Relaxed structures: In2Ga3N5

The amount of O in In2Ga3N5 was varied, by putting it in place of one N atom (site 2 of 5) in cells of 30 and 10 atoms. In each cell the atoms and the lattice relaxed.

In2Ga3N5 (R3m), relaxed in LDA (CP2K):
{"group": "R3m", "cell": {"a": 3.298, "c": 40.795}, "sites": [["Ga", "3a", 0, 0, 0.196], ["Ga", "3a", 0, 0, 0.4046], ["Ga", "3a", 0, 0, 0.8003], ["In", "3a", 0, 0, 0.0037], ["In", "3a", 0, 0, 0.5971], ["N", "3a", 0, 0, 0.0565], ["N", "3a", 0, 0, 0.2428], ["N", "3a", 0, 0, 0.4521], ["N", "3a", 0, 0, 0.6491], ["N", "3a", 0, 0, 0.8477]]}

O substituting for N (site 2 of 5) in In2Ga3N5 (R3m), 6.67% O, relaxed in PBEsol (VASP):
30
Lattice="-4.9586 2.8622 0.0009 4.9586 2.8622 0.0009 0 1.904 -13.7599" pbc="T T T"
N -3.306 3.825 -13.041
N 0.01 3.807 -13.041
N 3.295 3.807 -13.041
In -3.306 3.786 -10.928
In -0.025 3.828 -10.928
In 3.331 3.828 -10.928
N -1.653 2.86 -10.001
N 0 5.722 -10.001
O 1.653 2.86 -9.94
Ga -1.653 2.86 -8.076
Ga 0 5.722 -8.075
Ga 1.653 2.86 -7.988
N 0.002 1.907 -7.467
N -1.655 4.769 -7.467
N 1.653 4.766 -7.466
Ga -0.004 1.904 -5.502
Ga -1.649 4.766 -5.501
Ga 1.653 4.773 -5.501
N -3.306 3.815 -4.909
N 0.001 3.814 -4.909
N 3.305 3.814 -4.909
Ga -3.306 3.814 -2.948
Ga 0 3.814 -2.948
Ga 3.306 3.814 -2.948
N -1.653 2.86 -2.355
N 1.653 2.86 -2.355
N 0 5.723 -2.354
In -1.647 2.86 -0.176
In 1.653 2.869 -0.175
In -0.005 5.722 -0.175

O substituting for N (site 2 of 5) in In2Ga3N5 (R3m), 6.67% O, relaxed in LDA (CP2K):
30
Lattice="-4.9349 2.8489 0.0004 4.9349 2.8489 0.0004 0 1.8973 -13.7011" pbc="T T T"
N -3.29 3.809 -12.986
N 0.01 3.791 -12.986
N 3.28 3.791 -12.986
In -3.29 3.775 -10.881
In -0.021 3.81 -10.881
In 3.31 3.81 -10.881
N -1.645 2.848 -9.959
N 0 5.697 -9.959
O 1.645 2.848 -9.894
Ga -1.645 2.848 -8.04
Ga 1.645 2.848 -7.953
Ga 0 5.697 -8.04
N 0.001 1.899 -7.435
N -1.646 4.747 -7.434
N 1.645 4.746 -7.434
Ga -0.004 1.896 -5.478
Ga -1.641 4.744 -5.477
Ga 1.645 4.751 -5.477
N -3.29 3.799 -4.889
N 0.001 3.797 -4.888
N 3.289 3.797 -4.888
Ga -3.29 3.798 -2.936
Ga 0 3.797 -2.936
Ga 3.29 3.798 -2.936
N -1.645 2.848 -2.346
N 1.645 2.848 -2.346
N 0 5.697 -2.346
In -1.64 2.846 -0.178
In 1.645 2.856 -0.178
In -0.005 5.695 -0.178

O substituting for N (site 2 of 5) in In2Ga3N5 (R3m), 20% O, relaxed in PBEsol (VASP):
10
Lattice="3.288 0 0 -1.644 2.8475 0 1.644 0.9492 14.0154" pbc="T T T"
N 0 1.898 0.632
In 0 1.898 2.812
O 1.644 0.949 3.979
Ga 1.644 0.949 5.895
N 1.644 2.847 6.46
Ga 1.644 2.847 8.438
N 3.288 1.898 9.021
Ga 3.288 1.898 10.995
N 1.644 0.949 11.575
In 1.644 0.949 13.773

O substituting for N (site 2 of 5) in In2Ga3N5 (R3m), 20% O, relaxed in LDA (CP2K):
10
Lattice="3.2726 0 0 -1.6363 2.8341 0 1.6363 0.9447 13.9506" pbc="T T T"
N 0 1.889 0.631
In 0 1.889 2.804
O 1.636 0.945 3.96
Ga 1.636 0.945 5.866
N 1.636 2.834 6.43
Ga 1.636 2.834 8.398
N 3.273 1.889 8.978
Ga 3.273 1.889 10.944
N 1.636 0.945 11.522
In 1.636 0.945 13.708
